Crystal record: In2TiO5 (Cmcm)

This crystal was built from Sc2TiO5 (Cmcm) by replacing Sc by In.

The geometry is from r2SCAN (our DFT code, 500 eV cutoff) under symmetry constraints. Single-point runs followed with the hybrid HSE06 (our DFT code). Values from PBEsol (our DFT code) follow a separate relaxation.

Computing times, on virtual CPUs of a shared AMD EPYC server
Method | k-points | One run
r2SCAN (our DFT code) | 7×7×3 | 70 s on 1 CPU
PBEsol (our DFT code) | 7×7×3 | 31 s on 1 CPU
LAK (VASP) | 7×7×3 | not given
HSE06 (our DFT code) | 4×4×1 | 54 s on 1 CPU
HISS (our DFT code) | 4×4×1 | 63 s on 1 CPU
HSE06+BSE (VASP) | 6×6×2 | not given
One run is the wall time to compute the 16-atom cell from scratch, at fixed geometry with those k-points, plus any analysis of its bands, orbitals and charges, which differs between methods. The time of a method with +BSE in its name includes its semilocal bands and screening, but not the run whose gap it borrows.

For the thermal conductivity, force constants were fitted to randomly displaced supercells, with k-meshes of their own, for the phonons' Boltzmann equation with three-phonon, four-phonon and isotope scattering. The crystal is perfect, ordered and at its 0 K volume, and conduction and scattering by electrons are left out. With r2SCAN or PBEsol, half of about 90 measured crystals came within a fifth and nine in ten within a factor of 2, not counting the softest and most anharmonic, for which no value is given. Heat that tunnels between modes is added, by Wigner's formula. Where vibrations are sensitive to thermal motion, as here, PBEsol has typically come out a sixth too low. A learned potential lacks long-range dipole forces, and is typically 10 to 25% from DFT.

Property | Method and value
Band gap (eV) | r2SCAN gives 3.18, HSE06 gives 4.18, PBEsol gives 2.58
Formation energy (eV/atom) | r2SCAN gives −2.340, PBEsol gives −2.136
Volume per atom (Å³) | r2SCAN gives 13.34, PBEsol gives 13.32
Mean lattice thermal conductivity at 300 K (W/(m K)) | r2SCAN gives 5.41, PBEsol gives 4.75

In r2SCAN the gap is indirect; the valence edge is mainly O p. Excitons were added by the Bethe-Salpeter equation (HSE06+BSE, in VASP), on PBEsol bands moved rigidly to the gap of HSE06. In tests, such excitons' binding energies lay up to 35% above those of published calculations. The ions are held still. In a polar crystal their screening weakens the real binding, at times severalfold if it is well under 1 eV. The equation's k-mesh and limited bands can put its refractive index 5% off, or 10% near the absorption edge. HSE06's gap is often 1 to 3 eV too narrow in a wide-gap crystal, and about 1 eV in a thin film, which puts the excitons too low by as much, and an index up to 15% too high. In HSE06+BSE, the lowest direct exciton's binding energy is 0.61 eV and the mean refractive index at 589 nm is 2.25. The binding energy counts from the smallest direct gap, and that exciton is dark or weak.

At 0 K, r2SCAN finds no imaginary vibration at the zone centre.

Orthorhombic, Cmcm (No. 63), with a = 3.903 Å, b = 10.607 Å, c = 10.315 Å
O 4c (0, 0.7280, 1/4), 8f (0, 0.0500, 0.1221), 8f (0, 0.2974, 0.0892)
In 8f (0, 0.1411, 0.5683)
Ti 4c (0, 0.1710, 1/4)